Hexagonal Zr12ScAl5N6 from first principles

This crystal was derived from Zr2InN (P63/mmc) by replacing 83.3% of the In by Al in an ordered pattern, then replacing In by Sc.

How was it computed?
VASP relaxed the cell in r2SCAN, with PBE PAW potentials (N, Al, Sc_sv, Zr_sv), a 520 eV cutoff, Gaussian smearing of 0.1 eV. A copy was also relaxed with PBEsol (VASP) and the machine-learned potential PET-OMat-S.

Computing times, on virtual CPUs of a shared AMD EPYC server
Method | k-points | One run
r2SCAN (VASP) | 7×7×2 | 3.3 min on 16 CPUs
PBEsol (VASP) | 7×7×2 | 3.4 min on 8 CPUs
PET-OMat-S | n/a | under 1 s on 1 CPU
One run is the wall time to compute the 24-atom cell from scratch, at fixed geometry with those k-points, plus any analysis of its bands, orbitals and charges, which differs between methods.

The density of states is a broadened average over interpolated bands, and can be 20% or more from the value at the Fermi level itself.

Where are the atoms?
Hexagonal, P-62m (No. 189), with a = 5.618 Å, c = 14.661 Å
N 6i (0, 0.6680, 0.2451)
Zr 6i (0, 0.3385, 0.3335), 4h (1/3, 2/3, 0.1584), 2e (0, 0, 0.1583)
Al 3f (0, 0.3340, 0), 2d (1/3, 2/3, 1/2)
Sc 1b (0, 0, 1/2)

What does the calculation predict?
Property | r2SCAN | PBEsol | PET-OMat-S
Formation energy (eV/atom) | −1.190 | −1.179 | −1.091
Volume per atom (Å³) | 16.70 | 16.34 | 16.84
Bulk modulus (GPa) | n/a | n/a | 121
Density of states within 0.4 eV of E_F (states/eV per atom) | 0.48 | 0.52 | n/a

It has no band gap in r2SCAN, and the states at the Fermi level are mainly Zr d.

What is known of its stability?
At 0 K, PET-OMat-S finds no imaginary vibration at the zone centre.